Crystal record: Co7Ge (Fm-3m)

Co7Ge was derived from Co7Si (Fm-3m) by replacing Si by Ge.

How was it computed?
r2SCAN: meta-GGA DFT (VASP), gave the structure
PBEsol: plane-wave DFT (GPAW), relaxed for itself
PET-OMat-S: machine-learned potential, relaxed for itself
optB86b-vdW: plane-wave DFT (VASP), at the r2SCAN geometry

Computing times, on virtual CPUs of a shared Intel Xeon server
Method | k-points | One run
r2SCAN (VASP) | 10×10×10 | not given
PBEsol (GPAW) | 10×10×10 | 2.1 min on 8 CPUs
optB86b-vdW (VASP) | 10×10×10 | not given
RPA@PBEsol (VASP) | n/a | not given
PET-OMat-S | n/a | under 1 s on 1 CPU
PBEsol+DMFT (w2dynamics) | 14×14×14 | not given
One run is the wall time to compute the 8-atom cell from scratch, at fixed geometry with those k-points, plus any analysis of its bands, orbitals and charges, which differs between methods. The RPA's time for a cell covers about twenty starts of its program, on the primitive cell and several k-meshes, which count as one run. DMFT's k-points and times are for primitive cells, which can have fewer atoms, and one run covers its bands and all the iterations of its loop.

r2SCAN tends to overstate a metal's moments. The density of states is a broadened average over interpolated bands, and can be 20% or more from the value at the Fermi level itself. The spins were started parallel, and another order may lie lower.

Where are the atoms?
The crystal is cubic (Fm-3m). Its primitive cell in POSCAR format:
Co7Ge
1.0
-2.5093 1.4488 4.0977
0 -2.8975 4.0977
2.5093 1.4488 4.0977
Ge Co
1 7
Direct
0.5 0.5 0.5
0 0 0
0.5 0 0
0.5 0 0.5
0 0.5 0.5
0 0.5 0
0.5 0.5 0
0 0 0.5

What does the calculation predict?
Property | Method and value
Formation energy (eV/atom) | r2SCAN gives 0.000, PBEsol gives −0.023, PET-OMat-S gives −0.003
Spin moment per atom (μB) | r2SCAN gives 1.47, PBEsol gives 1.19, optB86b-vdW gives 1.21
Volume per atom (Å³) | r2SCAN gives 11.17, PBEsol gives 10.73, PET-OMat-S gives 11.07
Bulk modulus (GPa) | PET-OMat-S gives 140
Density of states at E_F (states/eV per atom) | r2SCAN gives 0.67, PBEsol gives 1.29, optB86b-vdW gives 1.35

It has no band gap in r2SCAN, and the states at the Fermi level are mainly Co d. Dynamical mean-field theory (PBEsol+DMFT in w2dynamics; U = 7.3 eV and J = 0.88 eV on Co d) describes the paramagnet at 600 K. Such results depend on U and J. The paramagnet is a Fermi liquid. It has a mass enhancement of 2.1 and unscreened d moments of up to 0.8 μB.

What is known of its stability?
At 0 K, PET-OMat-S finds no imaginary vibration in a supercell of 64 atoms. The RPA's numerical error is about 5 meV per atom in a crystal with a clear gap and 15 in one without (40 in a magnetic metal), or at times three times that, so it doesn't resolve smaller differences. Its formation energies count from magnetic elements whose own energies can be 0.1 to 0.2 eV per atom off. In RPA@PBEsol (VASP), at the r2SCAN geometry and so with some strain energy, this crystal's formation energy from the elements is −0.042 eV/atom.